Relaxed structures: SrCN2

In SrCN2, one N atom in 16 (site 1 of 2) was replaced by Ge, As or Se. All runs used one cell of 32 atoms, in which the atoms and the lattice relaxed.

SrCN2 (Pnma), relaxed in HSE06 (our DFT code):
{"group": "Pnma", "cell": {"a": 12.486, "b": 3.975, "c": 5.406}, "sites": [["C", "4c", 0.1232, 0.75, 0.6188], ["N", "4c", 0.0773, 0.75, 0.8189], ["N", "4c", 0.1721, 0.75, 0.4219], ["Sr", "4c", 0.1303, 0.25, 0.1165]]}

SrCN2 (Pnma), relaxed in PBEsol (our DFT code):
{"group": "Pnma", "cell": {"a": 12.326, "b": 3.935, "c": 5.389}, "sites": [["C", "4c", 0.123, 0.75, 0.6157], ["N", "4c", 0.0768, 0.75, 0.8191], ["N", "4c", 0.1724, 0.75, 0.4157], ["Sr", "4c", 0.131, 0.25, 0.1136]]}

SrCN2 (Pnma), relaxed in r2SCAN (our DFT code):
{"group": "Pnma", "cell": {"a": 12.446, "b": 3.966, "c": 5.403}, "sites": [["C", "4c", 0.123, 0.75, 0.6146], ["N", "4c", 0.0767, 0.75, 0.8155], ["N", "4c", 0.1725, 0.75, 0.4171], ["Sr", "4c", 0.1308, 0.25, 0.1135]]}

SrCN2 (Pnma), relaxed in vdW-DF3-opt2 (Quantum ESPRESSO):
{"group": "Pnma", "cell": {"a": 12.398, "b": 3.933, "c": 5.395}, "sites": [["C", "4c", 0.1222, 0.75, 0.6085], ["N", "4c", 0.075, 0.75, 0.8107], ["N", "4c", 0.1731, 0.75, 0.4101], ["Sr", "4c", 0.1312, 0.25, 0.1075]]}

SrCN2 (Pnma), relaxed in r2SCAN+D3(BJ)-ATM (our DFT code):
{"group": "Pnma", "cell": {"a": 12.402, "b": 3.948, "c": 5.392}, "sites": [["C", "4c", 0.1227, 0.75, 0.6126], ["N", "4c", 0.0762, 0.75, 0.8137], ["N", "4c", 0.1726, 0.75, 0.415], ["Sr", "4c", 0.131, 0.25, 0.1117]]}

SrCN2 (Pnma), relaxed in HSE12 (our DFT code):
{"group": "Pnma", "cell": {"a": 12.466, "b": 3.969, "c": 5.398}, "sites": [["C", "4c", 0.1232, 0.75, 0.6187], ["N", "4c", 0.0773, 0.75, 0.8186], ["N", "4c", 0.172, 0.75, 0.422], ["Sr", "4c", 0.1302, 0.25, 0.1164]]}

Ge substituting for N (site 1 of 2) in SrCN2 (Pnma), 1 in 16, spin-polarized, relaxed in HSE06 (our DFT code):
32
Lattice="-0.0536 3.9954 5.4252 -0.0536 -3.9954 5.4252 12.9867 0 -0.1258" pbc="T T T"
N 5.505 0.999 1.424
Sr 8.156 0.999 1.905
C 11.362 0.999 1.986
N 2.109 -0.935 2.486
Sr 4.864 -1.074 2.947
N 10.692 0.999 3.017
N 7.515 -0.988 3.52
C 1.478 -0.933 3.543
N 0.852 -0.956 4.598
C 8.089 -0.991 4.603
N 0.852 2.954 4.598
C 8.089 2.989 4.603
N 4.274 -2.997 4.692
Sr 11.226 -0.993 4.736
Sr 11.226 2.99 4.736
Ge 3.771 0.999 4.931
N 8.702 -1.004 5.67
N 8.702 3.001 5.67
C 4.881 -2.997 5.757
Sr 1.61 -2.997 6.127
C 5.176 0.999 6.137
N 11.947 -2.997 6.363
N 11.674 0.999 6.352
Sr 1.224 0.999 6.492
N 5.977 0.999 7.018
Sr 8.402 0.999 7.388
C 11.236 0.999 7.493
N 2.055 -1.062 7.911
Sr 4.81 -0.924 8.372
N 10.729 0.999 8.605
N 7.462 -1.009 8.945
C 1.425 -1.065 8.968

Ge substituting for N (site 1 of 2) in SrCN2 (Pnma), 1 in 16, spin-polarized, relaxed in PBEsol (our DFT code):
32
Lattice="-0.0474 3.9496 5.3828 -0.0474 -3.9496 5.3828 12.82 0 -0.1115" pbc="T T T"
N 5.462 0.987 1.406
Sr 8.067 0.987 1.928
C 11.233 0.987 2.001
N 2.116 -0.916 2.442
Sr 4.812 -1.075 2.893
N 10.549 0.987 3.037
N 7.396 -0.987 3.508
C 1.48 -0.907 3.507
N 4.185 -2.962 4.636
C 7.98 -0.988 4.597
N 0.849 -0.925 4.571
N 0.849 2.9 4.571
C 7.98 2.963 4.597
Sr 11.085 -0.979 4.735
Sr 11.085 2.954 4.735
Ge 3.678 0.987 4.826
C 4.82 -2.962 5.699
N 8.603 -0.996 5.671
N 8.603 2.971 5.671
Sr 1.643 -2.962 6.046
C 5.078 0.987 6.03
N 11.836 -2.962 6.331
N 11.525 0.987 6.327
Sr 1.216 0.987 6.462
N 5.898 0.987 6.921
Sr 8.291 0.987 7.358
C 11.09 0.987 7.48
N 2.069 -1.059 7.824
Sr 4.765 -0.9 8.275
N 10.58 0.987 8.601
C 1.432 -1.068 8.889
N 7.348 -0.988 8.891

Ge substituting for N (site 1 of 2) in SrCN2 (Pnma), 1 in 16, spin-polarized, relaxed in r2SCAN (our DFT code):
32
Lattice="-0.037 3.9816 5.4016 -0.037 -3.9816 5.4016 12.9625 0 -0.0859" pbc="T T T"
N 5.517 0.995 1.396
Sr 8.148 0.995 1.951
C 11.351 0.995 2.033
N 2.136 -0.923 2.449
Sr 4.855 -1.08 2.912
N 10.66 0.995 3.058
C 1.491 -0.915 3.502
N 7.48 -0.991 3.562
C 8.074 -0.991 4.639
N 0.857 -0.934 4.557
N 0.857 2.924 4.557
C 8.074 2.982 4.639
N 4.232 -2.986 4.669
Sr 11.215 -0.985 4.773
Sr 11.215 2.976 4.773
Ge 3.791 0.995 4.908
C 4.876 -2.986 5.72
N 8.706 -1 5.701
N 8.706 2.991 5.701
Sr 1.661 -2.986 6.057
C 5.206 0.995 6.087
N 11.971 -2.986 6.393
N 11.668 0.995 6.382
Sr 1.24 0.995 6.463
N 6.021 0.995 6.966
Sr 8.421 0.995 7.421
C 11.239 0.995 7.531
N 2.099 -1.068 7.851
Sr 4.818 -0.91 8.314
N 10.732 0.995 8.647
C 1.454 -1.076 8.904
N 7.443 -0.999 8.963

Ge substituting for N (site 1 of 2) in SrCN2 (Pnma), 1 in 16, spin-polarized, relaxed in r2SCAN+D3(BJ)-ATM (our DFT code):
32
Lattice="-0.0325 3.9627 5.3774 -0.0325 -3.9627 5.3774 12.9297 0 -0.0748" pbc="T T T"
N 5.517 0.991 1.374
Sr 8.128 0.991 1.966
C 11.328 0.991 2.048
N 2.14 -0.914 2.426
Sr 4.843 -1.078 2.878
N 10.629 0.991 3.067
C 1.491 -0.905 3.475
N 7.447 -0.99 3.57
N 0.851 -0.923 4.526
N 0.851 2.904 4.526
N 4.215 -2.972 4.636
C 8.048 -0.987 4.642
C 8.048 2.969 4.642
Sr 11.189 -0.978 4.778
Sr 11.189 2.96 4.778
Ge 3.782 0.991 4.871
C 4.872 -2.972 5.68
N 8.689 -0.995 5.698
N 8.689 2.976 5.698
Sr 1.671 -2.972 6.012
C 5.208 0.991 6.033
N 11.961 -2.972 6.39
Sr 1.244 0.991 6.432
N 11.648 0.991 6.381
N 6.03 0.991 6.906
Sr 8.409 0.991 7.417
C 11.219 0.991 7.529
N 2.108 -1.067 7.803
Sr 4.81 -0.903 8.256
N 10.708 0.991 8.642
C 1.458 -1.077 8.852
N 7.414 -0.991 8.947

Ge substituting for N (site 1 of 2) in SrCN2 (Pnma), 1 in 16, spin-polarized, relaxed in HSE12 (our DFT code):
32
Lattice="-0.0532 3.9892 5.4174 -0.0532 -3.9892 5.4174 12.9693 0 -0.1251" pbc="T T T"
N 5.494 0.997 1.418
Sr 8.142 0.997 1.903
C 11.345 0.997 1.985
N 2.105 -0.933 2.485
Sr 4.855 -1.072 2.941
N 10.676 0.997 3.013
N 7.505 -0.988 3.516
C 1.476 -0.93 3.538
N 0.851 -0.953 4.59
C 8.077 -0.99 4.597
N 0.851 2.948 4.59
C 8.077 2.985 4.597
N 4.268 -2.992 4.682
Sr 11.211 -0.99 4.732
Sr 11.211 2.985 4.732
Ge 3.772 0.997 4.927
C 4.872 -2.992 5.745
N 8.689 -1.002 5.661
N 8.689 2.996 5.661
Sr 1.607 -2.992 6.118
C 5.178 0.997 6.128
N 11.658 0.997 6.347
N 11.93 -2.992 6.358
Sr 1.223 0.997 6.48
N 5.976 0.997 7.006
Sr 8.396 0.997 7.381
C 11.223 0.997 7.486
N 2.052 -1.061 7.902
Sr 4.801 -0.922 8.358
N 10.719 0.997 8.595
N 7.452 -1.007 8.934
C 1.423 -1.064 8.955

As substituting for N (site 1 of 2) in SrCN2 (Pnma), 1 in 16, relaxed in HSE06 (our DFT code):
32
Lattice="-0.0424 4.0215 5.4046 -0.0424 -4.0215 5.4046 12.9009 0 -0.0976" pbc="T T T"
N 5.462 1.005 1.47
Sr 8.106 1.005 1.94
C 11.298 1.005 2
N 2.128 -0.954 2.44
Sr 4.835 -1.086 2.991
N 10.632 1.005 3.034
N 7.465 -0.993 3.55
C 1.489 -0.948 3.492
N 0.858 -0.966 4.543
N 0.858 2.977 4.543
C 8.037 -0.995 4.633
C 8.037 3.006 4.633
N 4.249 -3.016 4.714
Sr 11.163 -1.001 4.739
Sr 11.163 3.012 4.739
As 3.819 1.005 4.883
N 8.649 -1.005 5.701
N 8.649 3.016 5.701
C 4.853 -3.016 5.78
Sr 1.646 -3.016 6.065
C 5.098 1.005 6.114
N 11.888 -3.016 6.353
Sr 1.274 1.005 6.395
N 11.643 1.005 6.35
N 5.867 1.005 7.023
Sr 8.313 1.005 7.403
C 11.179 1.005 7.481
N 2.085 -1.057 7.845
Sr 4.793 -0.925 8.396
N 10.652 1.005 8.584
C 1.447 -1.062 8.896
N 7.423 -1.017 8.954

As substituting for N (site 1 of 2) in SrCN2 (Pnma), 1 in 16, relaxed in PBEsol (our DFT code):
32
Lattice="-0.0409 3.9753 5.3606 -0.0409 -3.9753 5.3606 12.7584 0 -0.0943" pbc="T T T"
N 5.421 0.994 1.437
Sr 8.028 0.994 1.949
C 11.185 0.994 2.006
N 2.128 -0.928 2.398
Sr 4.785 -1.082 2.918
N 10.504 0.994 3.045
N 7.359 -0.986 3.528
C 1.483 -0.919 3.458
N 0.847 -0.934 4.518
N 0.847 2.922 4.518
N 4.174 -2.981 4.633
C 7.942 -0.987 4.618
C 7.942 2.974 4.618
Sr 11.036 -0.986 4.73
Sr 11.036 2.974 4.73
As 3.736 0.994 4.789
C 4.798 -2.981 5.701
N 8.565 -0.995 5.691
N 8.565 2.983 5.691
Sr 1.661 -2.981 5.987
C 5.023 0.994 6.009
N 11.791 -2.981 6.313
N 11.513 0.994 6.317
Sr 1.261 0.994 6.366
N 5.813 0.994 6.923
Sr 8.22 0.994 7.366
C 11.051 0.994 7.459
N 2.088 -1.06 7.759
Sr 4.744 -0.906 8.279
N 10.52 0.994 8.571
C 1.442 -1.069 8.819
N 7.318 -1.002 8.889

As substituting for N (site 1 of 2) in SrCN2 (Pnma), 1 in 16, relaxed in r2SCAN (our DFT code):
32
Lattice="-0.0321 4.0086 5.3758 -0.0321 -4.0086 5.3758 12.8946 0 -0.0727" pbc="T T T"
N 5.477 1.002 1.424
Sr 8.107 1.002 1.969
C 11.3 1.002 2.035
N 2.149 -0.938 2.403
Sr 4.831 -1.088 2.933
N 10.612 1.002 3.062
C 1.496 -0.929 3.452
N 7.437 -0.989 3.577
N 0.856 -0.943 4.502
N 0.856 2.947 4.502
N 4.219 -3.006 4.659
C 8.031 -0.99 4.654
C 8.031 2.994 4.654
Sr 11.161 -0.993 4.762
Sr 11.161 2.997 4.762
As 3.831 1.002 4.855
C 4.852 -3.006 5.715
N 8.663 -0.999 5.716
N 8.663 3.004 5.716
Sr 1.681 -3.006 5.995
C 5.132 1.002 6.055
N 11.922 -3.006 6.368
Sr 1.282 1.002 6.366
N 11.649 1.002 6.367
N 5.92 1.002 6.958
Sr 8.336 1.002 7.419
C 11.188 1.002 7.504
N 2.117 -1.066 7.779
Sr 4.799 -0.917 8.309
N 10.658 1.002 8.61
C 1.464 -1.076 8.828
N 7.405 -1.015 8.953

As substituting for N (site 1 of 2) in SrCN2 (Pnma), 1 in 16, relaxed in vdW-DF3-opt2 (Quantum ESPRESSO):
32
Lattice="-0.0315 3.9751 5.351 -0.0315 -3.9751 5.351 12.848 0 -0.0712" pbc="T T T"
N 5.49 0.994 1.379
Sr 8.082 0.994 1.997
C 11.275 0.994 2.064
N 2.158 -0.919 2.359
Sr 4.819 -1.084 2.869
N 10.565 0.994 3.088
C 1.49 -0.908 3.409
N 7.377 -0.985 3.591
N 0.837 -0.925 4.463
N 0.837 2.912 4.463
N 4.192 -2.981 4.591
C 7.986 -0.983 4.671
C 7.986 2.97 4.671
Sr 11.118 -0.981 4.783
As 3.778 0.994 4.765
Sr 11.118 2.969 4.783
C 4.849 -2.981 5.644
N 8.638 -0.99 5.732
N 8.638 2.977 5.732
Sr 1.692 -2.981 5.929
C 5.118 0.994 5.958
Sr 1.284 0.994 6.336
N 11.914 -2.981 6.371
N 11.623 0.994 6.378
N 5.924 0.994 6.862
Sr 8.303 0.994 7.429
C 11.151 0.994 7.52
N 2.127 -1.069 7.71
Sr 4.787 -0.904 8.22
N 10.602 0.994 8.627
C 1.458 -1.079 8.76
N 7.345 -1.002 8.942

As substituting for N (site 1 of 2) in SrCN2 (Pnma), 1 in 16, relaxed in r2SCAN+D3(BJ)-ATM (our DFT code):
32
Lattice="-0.0291 3.9893 5.3531 -0.0291 -3.9893 5.3531 12.8604 0 -0.0655" pbc="T T T"
N 5.475 0.997 1.399
Sr 8.086 0.997 1.978
C 11.276 0.997 2.048
N 2.151 -0.928 2.381
Sr 4.818 -1.084 2.9
N 10.58 0.997 3.069
C 1.494 -0.918 3.427
N 7.403 -0.986 3.581
N 0.849 -0.933 4.474
N 0.849 2.927 4.474
N 4.204 -2.992 4.623
C 8.004 -0.985 4.654
C 8.004 2.98 4.654
Sr 11.132 -0.986 4.765
As 3.819 0.997 4.82
Sr 11.132 2.981 4.765
C 4.846 -2.992 5.673
N 8.644 -0.993 5.711
N 8.644 2.988 5.711
Sr 1.687 -2.992 5.953
C 5.131 0.997 6.006
Sr 1.283 0.997 6.339
N 11.908 -2.992 6.363
N 11.625 0.997 6.364
N 5.925 0.997 6.904
Sr 8.321 0.997 7.413
C 11.164 0.997 7.5
N 2.122 -1.067 7.735
Sr 4.789 -0.911 8.253
N 10.631 0.997 8.603
C 1.464 -1.077 8.78
N 7.374 -1.008 8.935

As substituting for N (site 1 of 2) in SrCN2 (Pnma), 1 in 16, relaxed in HSE12 (our DFT code):
32
Lattice="-0.042 4.0151 5.396 -0.042 -4.0151 5.396 12.8846 0 -0.0969" pbc="T T T"
N 5.453 1.004 1.463
Sr 8.094 1.004 1.937
C 11.283 1.004 1.999
N 2.125 -0.951 2.438
Sr 4.827 -1.084 2.984
N 10.617 1.004 3.029
N 7.455 -0.992 3.546
C 1.487 -0.946 3.487
N 0.857 -0.963 4.535
N 0.857 2.971 4.535
C 8.026 -0.993 4.626
C 8.026 3.001 4.626
N 4.244 -3.011 4.704
Sr 11.149 -0.999 4.734
Sr 11.149 3.006 4.734
As 3.816 1.004 4.878
N 8.637 -1.003 5.69
N 8.637 3.011 5.69
C 4.846 -3.011 5.768
Sr 1.644 -3.011 6.055
C 5.098 1.004 6.104
N 11.873 -3.011 6.347
N 11.627 1.004 6.343
Sr 1.272 1.004 6.383
N 5.866 1.004 7.009
Sr 8.306 1.004 7.394
C 11.165 1.004 7.472
N 2.082 -1.056 7.834
Sr 4.785 -0.924 8.38
N 10.641 1.004 8.573
C 1.445 -1.062 8.883
N 7.413 -1.015 8.942

Se substituting for N (site 1 of 2) in SrCN2 (Pnma), 1 in 16, spin-polarized, relaxed in HSE06 (our DFT code):
32
Lattice="-0.0544 4.0159 5.4405 -0.0544 -4.0159 5.4405 12.8075 0 -0.1272" pbc="T T T"
N 5.383 1.004 1.549
Sr 8.036 1.004 1.931
C 11.207 1.004 1.963
N 2.095 -0.976 2.449
N 10.559 1.004 3.008
Sr 4.766 -1.081 3.085
C 1.473 -0.96 3.511
N 7.411 -1.008 3.527
N 0.86 -0.963 4.573
C 7.964 -1.014 4.62
N 0.86 2.971 4.573
C 7.964 3.022 4.62
Sr 11.053 -1.006 4.713
Sr 11.053 3.014 4.713
N 4.157 -3.012 4.83
Se 3.837 1.004 4.981
N 8.558 -1.027 5.697
N 8.558 3.035 5.697
C 4.761 -3.012 5.896
C 5.516 1.004 5.995
Sr 1.604 -3.012 6.123
N 11.768 -3.012 6.342
N 11.529 1.004 6.331
Sr 1.249 1.004 6.404
N 5.653 1.004 7.194
Sr 8.179 1.004 7.367
C 11.063 1.004 7.463
N 2.04 -1.032 7.89
Sr 4.712 -0.927 8.526
N 10.539 1.004 8.567
C 1.418 -1.048 8.952
N 7.356 -1 8.968

Se substituting for N (site 1 of 2) in SrCN2 (Pnma), 1 in 16, spin-polarized, relaxed in PBEsol (our DFT code):
32
Lattice="-0.0595 3.9693 5.4128 -0.0595 -3.9693 5.4128 12.6488 0 -0.1402" pbc="T T T"
N 5.326 0.992 1.532
Sr 7.949 0.992 1.928
C 11.077 0.992 1.954
N 2.083 -0.952 2.424
Sr 4.711 -1.071 3.042
N 10.422 0.992 3.007
N 7.309 -1.006 3.489
C 1.46 -0.933 3.497
C 7.859 -1.012 4.595
N 0.845 -0.935 4.57
N 0.845 2.92 4.57
C 7.859 2.996 4.595
Sr 10.906 -0.993 4.692
Sr 10.906 2.978 4.692
N 4.088 -2.977 4.765
Se 3.741 0.992 4.915
N 8.452 -1.023 5.685
N 8.452 3.008 5.685
C 4.698 -2.977 5.841
C 5.415 0.992 5.904
Sr 1.606 -2.977 6.076
N 11.639 -2.977 6.297
N 11.36 0.992 6.289
Sr 1.216 0.992 6.401
N 5.57 0.992 7.115
Sr 8.067 0.992 7.313
C 10.905 0.992 7.436
N 2.024 -1.032 7.837
Sr 4.651 -0.913 8.455
N 10.383 0.992 8.552
C 1.4 -1.052 8.91
N 7.249 -0.979 8.902

Se substituting for N (site 1 of 2) in SrCN2 (Pnma), 1 in 16, spin-polarized, relaxed in r2SCAN (our DFT code):
32
Lattice="-0.047 4.0031 5.424 -0.047 -4.0031 5.424 12.7944 0 -0.1097" pbc="T T T"
N 5.391 1.001 1.516
Sr 8.034 1.001 1.954
C 11.199 1.001 1.993
N 2.108 -0.964 2.424
N 10.536 1.001 3.035
Sr 4.759 -1.078 3.05
N 7.392 -1.009 3.546
C 1.475 -0.946 3.486
N 0.855 -0.948 4.548
N 0.855 2.949 4.548
C 7.956 -1.013 4.638
C 7.956 3.015 4.638
Sr 11.043 -1 4.733
Sr 11.043 3.001 4.733
N 4.139 -3.002 4.788
Se 3.831 1.001 4.962
N 8.56 -1.023 5.715
N 8.56 3.025 5.715
C 4.761 -3.002 5.85
C 5.541 1.001 5.948
Sr 1.629 -3.002 6.079
N 11.515 1.001 6.347
N 11.782 -3.002 6.359
Sr 1.249 1.001 6.39
N 5.691 1.001 7.149
Sr 8.2 1.001 7.38
C 11.06 1.001 7.488
N 2.061 -1.037 7.848
Sr 4.712 -0.923 8.474
N 10.537 1.001 8.597
C 1.428 -1.056 8.91
N 7.345 -0.993 8.97

Se substituting for N (site 1 of 2) in SrCN2 (Pnma), 1 in 16, spin-polarized, relaxed in r2SCAN+D3(BJ)-ATM (our DFT code):
32
Lattice="-0.045 3.9836 5.4047 -0.045 -3.9836 5.4047 12.7615 0 -0.1047" pbc="T T T"
N 5.386 0.996 1.493
Sr 8.013 0.996 1.962
C 11.175 0.996 2.005
N 2.108 -0.956 2.405
Sr 4.746 -1.074 3.021
N 10.504 0.996 3.042
N 7.362 -1.007 3.549
C 1.471 -0.936 3.463
N 0.848 -0.939 4.523
N 0.848 2.93 4.523
C 7.932 -1.01 4.637
C 7.932 3.002 4.637
Sr 11.014 -0.993 4.736
Sr 11.014 2.985 4.736
N 4.124 -2.988 4.754
Se 3.816 0.996 4.934
N 8.542 -1.018 5.711
N 8.542 3.01 5.711
C 4.754 -2.988 5.812
C 5.537 0.996 5.902
Sr 1.633 -2.988 6.044
N 11.491 0.996 6.345
N 11.766 -2.988 6.356
Sr 1.248 0.996 6.367
N 5.695 0.996 7.102
Sr 8.188 0.996 7.372
C 11.037 0.996 7.485
N 2.063 -1.036 7.809
Sr 4.701 -0.918 8.425
N 10.511 0.996 8.592
C 1.426 -1.056 8.868
N 7.317 -0.985 8.953

Se substituting for N (site 1 of 2) in SrCN2 (Pnma), 1 in 16, spin-polarized, relaxed in HSE12 (our DFT code):
32
Lattice="-0.0542 4.0093 5.4323 -0.0542 -4.0093 5.4323 12.789 0 -0.1269" pbc="T T T"
N 5.374 1.002 1.542
Sr 8.023 1.002 1.928
C 11.19 1.002 1.962
N 2.091 -0.974 2.448
N 10.543 1.002 3.003
Sr 4.759 -1.08 3.077
C 1.471 -0.957 3.508
N 7.399 -1.006 3.523
N 0.859 -0.961 4.567
C 7.952 -1.012 4.613
N 0.859 2.965 4.567
C 7.952 3.017 4.613
Sr 11.038 -1.004 4.708
Sr 11.038 3.008 4.708
N 4.15 -3.007 4.821
Se 3.832 1.002 4.974
N 8.545 -1.024 5.687
N 8.545 3.029 5.687
C 4.754 -3.007 5.884
C 5.511 1.002 5.984
Sr 1.602 -3.007 6.114
N 11.751 -3.007 6.335
N 11.511 1.002 6.325
Sr 1.247 1.002 6.394
N 5.648 1.002 7.18
Sr 8.169 1.002 7.357
C 11.048 1.002 7.454
N 2.037 -1.03 7.881
Sr 4.705 -0.925 8.51
N 10.526 1.002 8.556
C 1.416 -1.048 8.94
N 7.345 -0.998 8.956
